Computed properties of K4As3 (Cmcm)

The starting structure is that of K4P3 (Cmcm), with P replaced by As.

The geometry is from PBE (Quantum ESPRESSO, 60 Ry cutoff) under symmetry constraints. Values from the machine-learned potential PET-OMat-S follow a separate relaxation.

Computing times, on virtual CPUs of a shared server
Method | k-points | One run
PBE (Quantum ESPRESSO) | 7×7×2 | 4.5 min on 16 CPUs
r2SCAN (VASP) | 7×7×2 | not given
PET-OMat-S | n/a | under 1 s on 1 CPU
One run is the wall time to compute the 14-atom cell from scratch, at fixed geometry with those k-points, plus any analysis of its bands, orbitals and charges, which differs between methods.

The density of states is a broadened average over interpolated bands, and can be 20% or more from the value at the Fermi level itself.

data_K4As3
_symmetry_space_group_name_H-M 'Cmcm'
_symmetry_Int_Tables_number 63
_cell_length_a 5.123
_cell_length_b 11.778
_cell_length_c 15.813
_cell_angle_alpha 90
_cell_angle_beta 90
_cell_angle_gamma 90
loop_
_atom_site_label
_atom_site_fract_x
_atom_site_fract_y
_atom_site_fract_z
K1 0 0.1988 0.1098
K2 0 0.4821 0.25
K3 0 0.5 0
As1 0 0.1064 0.6188
As2 0 0.2164 0.75

Property | PBE | PET-OMat-S
Formation energy (eV/atom) | −0.433 | −0.419
Volume per atom (Å³) | 34.07 | 34.19
Bulk modulus (GPa) | n/a | 16
Density of states within 0.4 eV of E_F (states/eV per atom) | 0.28 | n/a

It has no band gap in PBE, and the states at the Fermi level are mainly As p.

At 0 K, PET-OMat-S finds no imaginary vibration in a supercell of 56 atoms.